Magnetic moments of V6RhCo6Ga16 (Fm-3m)

The starting structure is that of Sc6Rh7Al16 (Fm-3m), with Sc replaced by V, the Rh on one of its sites replaced by Co, and Al replaced by Ga.

VASP relaxed the atoms and the lattice in PBE, with PBE PAW potentials (V_pv, Co, Ga_d, Rh_pv), a 520 eV cutoff, Gaussian smearing of 0.1 eV and 4×4×4 k-points along the computed cell's own vectors. The spins are collinear and spin–orbit coupling is left out, so no moment has an orbital part. An atom's moment is the part within a sphere round it, so the atoms' moments needn't add up to the cell's.

Computing times, on virtual CPUs of a shared server
Method | k-points | Work | Runs | Total CPU time
PBE (VASP) | 4×4×4 | 1 cell of 29 atoms, relaxed | 6 | 9.2 h
A total includes any relaxation, mostly from another method's geometry, and further runs for band edges, spin states, other properties or references, whose cells and meshes can differ.

The PBE formation energy is against the pure elements, each relaxed by the same method, and has no fitted corrections. In a test on known compounds, such values lay typically 0.05 eV per atom from measured enthalpies, and over 0.18 in one case of ten. It doesn't show whether the crystal is stable against other compounds.

The crystal is cubic, Fm-3m (No. 225), with a = 11.729 Å. These and the sites are of the conventional cell, and the computed one has 29 atoms.

Element | Site | Position | Spin moment in PBE (μB)
V | 24e | 0, 0, 0.2891 | 0.21
Co | 24d | 0, 1/4, 1/4 | 0.04
Ga | 32f | 0.1259, 0.1259, 0.1259 | −0.01
Ga | 32f | 0.1457, 0.1457, 0.3543 | −0.01
Rh | 4a | 0, 0, 0 | −0.02

Property | Method and value
Net spin moment of the 29-atom cell | PBE gives 1.39 μB
Formation energy | PBE gives −0.201 eV/atom
Volume | PBE gives 13.91 Å³ per atom

In PBE the state given has parallel spins, and no gap or one of under 0.1 eV. Its spins started with sizes of 2.5 μB on V and 2.5 μB on Co. The crystal was first relaxed from a start with parallel spins, and two other patterns of signs were then tried at that geometry. Both ended with much the same moments as the first. An order that wasn't tried may lie lower. The relaxation kept the symmetry of the atoms and their starting spins. Any distortions of under 0.02 Å were then averaged out.